Pd2InSb (P4/mmm)

This crystal was derived from Ag2InSb (P4/mmm; itself made from Ag3In by substitution) by replacing Ag by Pd.

The geometry is from PBEsol (GPAW, 600 eV cutoff) under symmetry constraints. Values from the machine-learned potential PET-OMat-S and PBE (VASP) follow a separate relaxation.

Computing times, on virtual CPUs of a shared server
Method | k-points | One run
PBEsol (GPAW) | 8×8×8 | 2.8 min on 2 CPUs
PBE (VASP) | 8×8×8 | not given
PET-OMat-S | n/a | under 1 s on 1 CPU
One run is the wall time to compute the 4-atom cell from scratch, at fixed geometry with those k-points, plus any analysis of its bands, orbitals and charges, which differs between methods.

The cell's proportions changed by 32% as it relaxed. The density of states is a broadened average over interpolated bands, and can be 20% or more from the value at the Fermi level itself. In a related crystal, the density of states at E_F still moved on a denser k-mesh. The Fermi velocity is from interpolated bands, which at times puts it 10 to 20% too low.

Property | PBEsol | PET-OMat-S | PBE
Formation energy (eV/atom) | −0.372 | −0.359 | n/a
Volume per atom (Å³) | 18.04 | 18.93 | 19.01
Bulk modulus (GPa) | n/a | 104 | n/a
Density of states at E_F (states/eV per atom) | 0.41 | n/a | 0.44
Mean Fermi velocity (10⁵ m/s) | 6.8 | n/a | 6.5

It has no band gap in PBEsol.

At 0 K, PET-OMat-S finds a vibration that is very soft or unstable.

The crystal is tetragonal (P4/mmm). Its primitive cell in JSON:
{"lattice_angstrom": [[4.62, 0.0, 0.0], [0.0, 4.62, 0.0], [0.0, 0.0, 3.3812]], "species": ["Pd", "Pd", "In", "Sb"], "fractional": [[0.5, 0.0, 0.5], [0.0, 0.5, 0.5], [0.0, 0.0, 0.0], [0.5, 0.5, 0.0]]}